Relaxed structures: Ga2Se2Te

One point defect at a time was put into Ga2Se2Te: Te-on-Ga antisite (next to 3 Se and 1 Te); Te vacancy. The perfect cell has 40 atoms. Its lattice was held, and the atoms relaxed.

Ga2Se2Te (Cc), relaxed in PBEsol:
{"group": "Cc", "cell": {"a": 11.822, "b": 6.989, "c": 7.625, "beta": 120.97}, "sites": [["Ga", "4a", 0.0003, 0.0553, 0.9982], ["Ga", "4a", 0.1672, 0.3943, 0.504], ["Se", "4a", 0.2097, 0.0882, 0.6523], ["Se", "4a", 0.3639, 0.4063, 0.1211], ["Te", "4a", 0.0138, 0.4186, 0.105]]}

A neutral Te-on-Ga antisite (next to 3 Se and 1 Te) in Ga2Se2Te (Cc), 40-atom cell, spin-polarized, relaxed in PBEsol:
40
Lattice="3.9198 6.9892 -6.5401 3.9198 -6.9892 -6.5401 -11.8224 0 0.0077" pbc="T T T"
Te 1.726 -0.5 -12.359
Se 5.878 -0.783 -12.261
Se -2.006 -0.597 -12.138
Ga -5.911 -0.41 -9.787
Ga -4.008 2.778 -9.763
Ga 1.926 -0.707 -9.744
Ga -0.121 3.141 -9.692
Se -2.054 -2.648 -9.35
Te -6.154 -2.934 -9.078
Te -6.185 4.136 -9.115
Te -0.273 0.582 -9.028
Se 3.819 0.667 -9.025
Se -2.184 4.217 -8.951
Se 1.867 -2.886 -8.861
Se 1.876 4.107 -8.916
Se -4.047 0.631 -8.805
Te -2.092 -3.754 -6.716
Ga 3.915 0.418 -6.558
Ga -7.848 -6.598 -6.538
Ga 0.124 -6.368 -6.476
Ga -6.048 -2.737 -6.457
Ga -2.002 3.925 -6.509
Ga -5.937 4.216 -6.504
Ga -0.078 0.769 -6.424
Te -8.198 2.961 -5.923
Te -8.277 -4.076 -5.831
Te -2.268 -0.546 -5.849
Se -4.054 2.787 -5.804
Se 1.83 -0.601 -5.705
Se 0.139 -4.162 -5.566
Se -0.083 2.96 -5.552
Se -4.533 -4.361 -5.485
Se -6.062 -0.594 -5.506
Ga -3.93 3.124 -3.359
Ga -1.987 -0.701 -3.278
Ga -7.835 2.842 -3.335
Ga -9.796 -0.306 -3.24
Te -4.183 0.6 -2.536
Se -0.109 0.675 -2.464
Se -7.907 0.732 -2.27

A neutral Te vacancy in Ga2Se2Te (Cc), 40-atom cell, relaxed in PBEsol:
39
Lattice="3.9198 6.9892 -6.5401 3.9198 -6.9892 -6.5401 -11.8224 0 0.0077" pbc="T T T"
Se 5.781 -0.57 -12.318
Se -2.052 -0.648 -12.067
Ga 1.964 -1.14 -10.278
Ga -5.919 -0.329 -9.807
Ga -3.856 2.826 -9.653
Ga -0.073 3.117 -9.728
Te -0.135 0.498 -9.296
Te -6.237 -2.889 -9.152
Se 3.676 0.451 -9.164
Te -6.153 4.026 -9.101
Se -2.215 -2.88 -9
Se 1.968 4.068 -8.99
Se -4.007 0.617 -8.828
Se 1.632 -2.918 -8.683
Se -2.049 4.185 -8.726
Ga 0.445 -5.836 -6.693
Ga 3.857 0.351 -6.669
Ga -0.013 0.729 -6.653
Ga -7.795 -6.582 -6.561
Ga -2.104 -3.063 -6.539
Ga -5.975 -2.692 -6.537
Ga -5.926 4.197 -6.486
Te -2.259 -0.494 -5.892
Te -8.16 2.902 -5.888
Ga -1.897 4.215 -5.943
Te -8.106 -4.065 -5.761
Se 1.806 -0.692 -5.776
Se -4.167 -4.083 -5.7
Se -4.006 2.882 -5.679
Se -6.049 -0.533 -5.621
Se 0.034 2.842 -5.575
Se -0.431 -4.243 -5.296
Ga -1.981 -0.722 -3.277
Ga 1.958 -0.422 -3.308
Ga -7.994 2.71 -3.254
Ga -4.077 3.022 -3.239
Te -4.28 0.465 -2.494
Se -0.115 0.674 -2.493
Se -8.023 0.591 -2.248
